Relaxed structures: NaBa4B3N6

In NaBa4B3N6, every Ba atom was replaced by Ca or Sr. Each began in the structure of NaBa4B3N6, and the atoms and the lattice relaxed within its symmetry.

NaBa4B3N6 (Im-3m), relaxed in r2SCAN (VASP):
{"group": "Im-3m", "cell": {"a": 7.909}, "sites": [["B", "6b", 0, 0, 0.5], ["Ba", "8c", 0.25, 0.25, 0.25], ["N", "12e", 0, 0, 0.3296], ["Na", "2a", 0, 0, 0]]}

NaBa4B3N6 (Im-3m), relaxed in PBEsol (VASP):
{"group": "Im-3m", "cell": {"a": 7.837}, "sites": [["B", "6b", 0, 0, 0.5], ["Ba", "8c", 0.25, 0.25, 0.25], ["N", "12e", 0, 0, 0.3273], ["Na", "2a", 0, 0, 0]]}

NaBa4B3N6 (Im-3m), relaxed in SG4 (VASP):
{"group": "Im-3m", "cell": {"a": 7.831}, "sites": [["B", "6b", 0, 0, 0.5], ["Ba", "8c", 0.25, 0.25, 0.25], ["N", "12e", 0, 0, 0.3275], ["Na", "2a", 0, 0, 0]]}

NaBa4B3N6 (Im-3m), relaxed in rVV10 (Quantum ESPRESSO):
{"group": "Im-3m", "cell": {"a": 7.96}, "sites": [["B", "6b", 0, 0, 0.5], ["Ba", "8c", 0.25, 0.25, 0.25], ["N", "12e", 0, 0, 0.3294], ["Na", "2a", 0, 0, 0]]}

NaBa4B3N6 (Im-3m), relaxed in LAK (VASP):
{"group": "Im-3m", "cell": {"a": 7.981}, "sites": [["B", "6b", 0, 0, 0.5], ["Ba", "8c", 0.25, 0.25, 0.25], ["N", "12e", 0, 0, 0.3307], ["Na", "2a", 0, 0, 0]]}

NaBa4B3N6 (Im-3m), relaxed in LDA (SIESTA):
{"group": "Im-3m", "cell": {"a": 7.78}, "sites": [["B", "6b", 0, 0, 0.5], ["Ba", "8c", 0.25, 0.25, 0.25], ["N", "12e", 0, 0, 0.3252], ["Na", "2a", 0, 0, 0]]}

NaCa4B3N6 (Im-3m), relaxed in PBEsol (VASP):
{"group": "Im-3m", "cell": {"a": 7.193}, "sites": [["B", "6b", 0, 0, 0.5], ["Ca", "8c", 0.25, 0.25, 0.25], ["N", "12e", 0, 0, 0.3144], ["Na", "2a", 0, 0, 0]]}

NaCa4B3N6 (Im-3m), relaxed in SG4 (VASP):
{"group": "Im-3m", "cell": {"a": 7.19}, "sites": [["B", "6b", 0, 0, 0.5], ["Ca", "8c", 0.25, 0.25, 0.25], ["N", "12e", 0, 0, 0.3146], ["Na", "2a", 0, 0, 0]]}

NaCa4B3N6 (Im-3m), relaxed in rVV10 (Quantum ESPRESSO):
{"group": "Im-3m", "cell": {"a": 7.261}, "sites": [["B", "6b", 0, 0, 0.5], ["Ca", "8c", 0.25, 0.25, 0.25], ["N", "12e", 0, 0, 0.3157], ["Na", "2a", 0, 0, 0]]}

NaCa4B3N6 (Im-3m), relaxed in LAK (VASP):
{"group": "Im-3m", "cell": {"a": 7.241}, "sites": [["B", "6b", 0, 0, 0.5], ["Ca", "8c", 0.25, 0.25, 0.25], ["N", "12e", 0, 0, 0.3162], ["Na", "2a", 0, 0, 0]]}

NaCa4B3N6 (Im-3m), relaxed in LDA (SIESTA):
{"group": "Im-3m", "cell": {"a": 7.114}, "sites": [["B", "6b", 0, 0, 0.5], ["Ca", "8c", 0.25, 0.25, 0.25], ["N", "12e", 0, 0, 0.3117], ["Na", "2a", 0, 0, 0]]}

NaSr4B3N6 (Im-3m), relaxed in SG4 (VASP):
{"group": "Im-3m", "cell": {"a": 7.496}, "sites": [["B", "6b", 0, 0, 0.5], ["N", "12e", 0, 0, 0.3208], ["Na", "2a", 0, 0, 0], ["Sr", "8c", 0.25, 0.25, 0.25]]}

NaSr4B3N6 (Im-3m), relaxed in rVV10 (Quantum ESPRESSO):
{"group": "Im-3m", "cell": {"a": 7.573}, "sites": [["B", "6b", 0, 0, 0.5], ["N", "12e", 0, 0, 0.3218], ["Na", "2a", 0, 0, 0], ["Sr", "8c", 0.25, 0.25, 0.25]]}

NaSr4B3N6 (Im-3m), relaxed in LAK (VASP):
{"group": "Im-3m", "cell": {"a": 7.58}, "sites": [["B", "6b", 0, 0, 0.5], ["N", "12e", 0, 0, 0.3229], ["Na", "2a", 0, 0, 0], ["Sr", "8c", 0.25, 0.25, 0.25]]}

NaSr4B3N6 (Im-3m), relaxed in LDA (SIESTA):
{"group": "Im-3m", "cell": {"a": 7.425}, "sites": [["B", "6b", 0, 0, 0.5], ["N", "12e", 0, 0, 0.318], ["Na", "2a", 0, 0, 0], ["Sr", "8c", 0.25, 0.25, 0.25]]}

NaSr4B3N6 (Im-3m), held on the lattice of NaBa4B3N6, relaxed in r2SCAN (VASP):
{"group": "Im-3m", "cell": {"a": 7.909}, "sites": [["B", "6b", 0, 0, 0.5], ["N", "12e", 0, 0, 0.3286], ["Na", "2a", 0, 0, 0], ["Sr", "8c", 0.25, 0.25, 0.25]]}

NaSr4B3N6 (Im-3m), held on the lattice of NaBa4B3N6, relaxed in PBEsol (VASP):
{"group": "Im-3m", "cell": {"a": 7.837}, "sites": [["B", "6b", 0, 0, 0.5], ["N", "12e", 0, 0, 0.3264], ["Na", "2a", 0, 0, 0], ["Sr", "8c", 0.25, 0.25, 0.25]]}

NaSr4B3N6 (Im-3m), held on the lattice of NaBa4B3N6, relaxed in SG4 (VASP):
{"group": "Im-3m", "cell": {"a": 7.831}, "sites": [["B", "6b", 0, 0, 0.5], ["N", "12e", 0, 0, 0.3266], ["Na", "2a", 0, 0, 0], ["Sr", "8c", 0.25, 0.25, 0.25]]}

NaSr4B3N6 (Im-3m), held on the lattice of NaBa4B3N6, relaxed in rVV10 (Quantum ESPRESSO):
{"group": "Im-3m", "cell": {"a": 7.96}, "sites": [["B", "6b", 0, 0, 0.5], ["N", "12e", 0, 0, 0.3283], ["Na", "2a", 0, 0, 0], ["Sr", "8c", 0.25, 0.25, 0.25]]}

NaSr4B3N6 (Im-3m), held on the lattice of NaBa4B3N6, relaxed in LAK (VASP):
{"group": "Im-3m", "cell": {"a": 7.981}, "sites": [["B", "6b", 0, 0, 0.5], ["N", "12e", 0, 0, 0.3296], ["Na", "2a", 0, 0, 0], ["Sr", "8c", 0.25, 0.25, 0.25]]}

NaSr4B3N6 (Im-3m), held on the lattice of NaBa4B3N6, relaxed in LDA (SIESTA):
{"group": "Im-3m", "cell": {"a": 7.78}, "sites": [["B", "6b", 0, 0, 0.5], ["N", "12e", 0, 0, 0.324], ["Na", "2a", 0, 0, 0], ["Sr", "8c", 0.25, 0.25, 0.25]]}
